Computed properties of ZnCdSb2P2 (Pm)

This crystal was derived from HgAsP (Cm) by replacing As by Sb, then replacing Hg by Zn, then making a 1 + 1 superlattice of Zn and Cd (10-10) planes (on the ordered crystal's own axes).

Method
PBEsol: plane-wave DFT (our DFT code), gave the structure
HSE06: hybrid DFT (our DFT code), relaxed for itself
PET-OMat-S: machine-learned potential, relaxed for itself

Computing times, on virtual CPUs of a shared Intel Xeon server
Method | k-points | One run
PBEsol (our DFT code) | 9×7×6 | 2 min on 1 CPU
MS0 (VASP) | 9×7×6 | not given
r2SCAN (VASP) | 9×7×6 | not given
HSE06 (our DFT code) | 9×7×6 | 2.7 min on 6 CPUs
HSE06 (VASP) | 8×6×6 | not given
PET-OMat-S | n/a | under 1 s on 1 CPU
One run is the wall time to compute the 6-atom cell from scratch, at fixed geometry with those k-points, plus any analysis of its bands, orbitals and charges, which differs between methods. HSE06 (VASP) takes its exact exchange from every second k-point along each axis.

PBEsol: This metal's shear constants change too much with the k-mesh or smearing to give. The formation energy's elemental references include orthorhombic P. HSE06 tends to make a metal's bands too wide and its moments too large, so a GGA is often nearer to measurement. The density of states is a broadened average over interpolated bands, and can be 20% or more from the value at the Fermi level itself.

Structure
The crystal is monoclinic (Pm). Its primitive cell in POSCAR format:
ZnCdSb2P2
1.0
3.7021 0 0
0 5.3493 2.1253
0 -0.0223 6.4291
P Sb Cd Zn
2 2 1 1
Direct
0.4865 0.6926 0.9414
0.9865 0.6569 0.4372
0.4865 0.3591 0.7168
0.9865 0.3658 0.1937
0.4865 0.9777 0.4997
0.9865 0.9599 0.0135

Properties
Property | Method and value
Formation energy (eV/atom) | PBEsol gives 0.159, HSE06 gives 0.202, PET-OMat-S gives 0.168
Volume per atom (Å³) | PBEsol gives 21.25, HSE06 gives 21.97, PET-OMat-S gives 22.88
Bulk modulus (GPa) | PBEsol gives 64, PET-OMat-S gives 43
Density of states within 0.4 eV of E_F (states/eV per atom) | PBEsol gives 0.34, HSE06 gives 0.30

It has no band gap in PBEsol. It has none in HSE06 either.

Stability
At 0 K, PBEsol finds no imaginary vibration at the zone centre. In PBEsol it is unstable against its elements.